Relaxed structures: Zr3CN

In Zr3CN, every Zr atom was replaced by Nb or Hf. Each began in the structure of Zr3CN, and the atoms and the lattice relaxed within its symmetry.

Zr3CN (R3m), relaxed in PBEsol (VASP):
{"group": "R3m", "cell": {"a": 3.288, "c": 23.607}, "sites": [["C", "3a", 0, 0, 0.3906], ["N", "3a", 0, 0, 0.609], ["Zr", "3a", 0, 0, 0.2255], ["Zr", "3a", 0, 0, 0.7755], ["Zr", "3a", 0, 0, 0.9994]]}

Nb3CN (R3m), held on the lattice of Zr3CN, relaxed in PBEsol (VASP):
{"group": "R3m", "cell": {"a": 3.288, "c": 23.607}, "sites": [["C", "3a", 0, 0, 0.3905], ["N", "3a", 0, 0, 0.6085], ["Nb", "3a", 0, 0, 0.0012], ["Nb", "3a", 0, 0, 0.2264], ["Nb", "3a", 0, 0, 0.7733]]}
